Relaxed structures: GeSi2O6

In GeSi2O6, every Si atom was replaced by C, Ti, Hf or Pb. Each began in the structure of GeSi2O6, and the atoms and the lattice relaxed within its symmetry.

GePb2O6 (C222), unstable to distortion according to a learned potential, relaxed in r2SCAN (VASP):
{"group": "C222", "cell": {"a": 5.881, "b": 10.076, "c": 6.696}, "sites": [["Ge", "2b", 0, 0.5, 0], ["O", "4h", 0, 0.1689, 0.5], ["O", "8l", 0.1917, 0.4102, 0.1454], ["Pb", "4k", 0.25, 0.25, 0.324]]}
